Ca2LuAu7P3 (I-4m2)

Ca2LuAu7P3 was built from Ca2ScPt7P3 (I-4m2) by replacing Sc by Lu, then replacing Pt by Au.

PBEsol: plane-wave DFT, gave the structure
HSE06: hybrid DFT, relaxed for itself
MACE-MPA-0: machine-learned potential, relaxed for itself

Computing times, on virtual CPUs of a shared AMD EPYC server
Method | k-points | One run
PBEsol | 7×7×7 | 1.8 min on 1 CPU
r2SCAN | 7×7×7 | 1.8 min on 1 CPU
HSE06 | 7×7×7 | 83 s on 16 CPUs
MACE-MPA-0 | n/a | under 1 s on 1 CPU
One run is the wall time to compute the 13-atom cell from scratch, at fixed geometry with those k-points, plus any analysis of its bands, orbitals and charges, which differs between methods.

A machine-learned potential finds that this structure, once disturbed, distorts and gains at least 14 meV per atom. The formation energy's elemental references include orthorhombic P. HSE06 tends to make a metal's bands too wide and its moments too large, so a GGA is often nearer to measurement. The density of states is a broadened average over interpolated bands, and can be 20% or more from the value at the Fermi level itself.

Formation energy (eV/atom): PBEsol gives −0.570, HSE06 gives −0.537, MACE-MPA-0 gives −0.554
Volume per atom (Å³): PBEsol gives 19.27, HSE06 gives 19.98, MACE-MPA-0 gives 20.35
Density of states within 0.4 eV of E_F (states/eV per atom): PBEsol gives 0.37, HSE06 gives 0.30
Highest phonon at Γ (cm⁻¹): PBEsol gives 337, MACE-MPA-0 gives 281

It has no band gap in PBEsol. It has none in HSE06 either.

At 0 K, PBEsol finds it unstable, with imaginary vibration at the zone centre (down to 31i cm⁻¹).

The crystal is tetragonal (I-4m2). Its primitive cell in POSCAR format:
Ca2LuAu7P3
1.0
0 -4.214 0
-4.214 0 0
2.107 -2.107 -14.1074
P Ca Lu Au
3 2 1 7
Direct
0.25 0.25 0.5
0.3736 0.6264 0.2529
0.6264 0.3736 0.7471
0.1668 0.8332 0.6663
0.8332 0.1668 0.3337
0 0 0
0.5 0.5 0
0.2883 0.7117 0.4234
0.7117 0.2883 0.5766
0.0769 0.4231 0.8462
0.4231 0.0769 0.1538
0.5733 0.9267 0.8534
0.9267 0.5733 0.1466